Relaxed structures: Hf4CN3

A uniaxial stress strained Hf4CN3 along [0001]. Positive strain is tensile. Indices refer to the conventional cell of the ordered crystal (R-3m). On the cubic axes of the simpler crystal in which C and N aren't told apart, [0001] is of the type <111>. The atoms and the rest of the lattice relaxed, so that the only stress is the imposed one.

Hf4CN3 (R-3m), +1% uniaxial strain along [0001], relaxed in PBEsol (VASP):
{"group": "R-3m", "cell": {"a": 3.191, "c": 31.597}, "sites": [["C", "3a", 0, 0, 0], ["Hf", "6c", 0, 0, 0.1257], ["Hf", "6c", 0, 0, 0.3745], ["N", "3b", 0, 0, 0.5], ["N", "6c", 0, 0, 0.2486]]}

Hf4CN3 (R-3m), +2% uniaxial strain along [0001], relaxed in PBEsol (VASP):
{"group": "R-3m", "cell": {"a": 3.183, "c": 31.909}, "sites": [["C", "3a", 0, 0, 0], ["Hf", "6c", 0, 0, 0.1257], ["Hf", "6c", 0, 0, 0.3744], ["N", "3b", 0, 0, 0.5], ["N", "6c", 0, 0, 0.2486]]}

Hf4CN3 (R-3m), +3% uniaxial strain along [0001], relaxed in PBEsol (VASP):
{"group": "R-3m", "cell": {"a": 3.175, "c": 32.222}, "sites": [["C", "3a", 0, 0, 0], ["Hf", "6c", 0, 0, 0.1257], ["Hf", "6c", 0, 0, 0.3744], ["N", "3b", 0, 0, 0.5], ["N", "6c", 0, 0, 0.2486]]}

Hf4CN3 (R-3m), +3% uniaxial strain along [0001], other dimensions held, relaxed in PBEsol (VASP):
{"group": "R-3m", "cell": {"a": 3.2, "c": 32.222}, "sites": [["C", "3a", 0, 0, 0], ["Hf", "6c", 0, 0, 0.1258], ["Hf", "6c", 0, 0, 0.3743], ["N", "3b", 0, 0, 0.5], ["N", "6c", 0, 0, 0.2485]]}
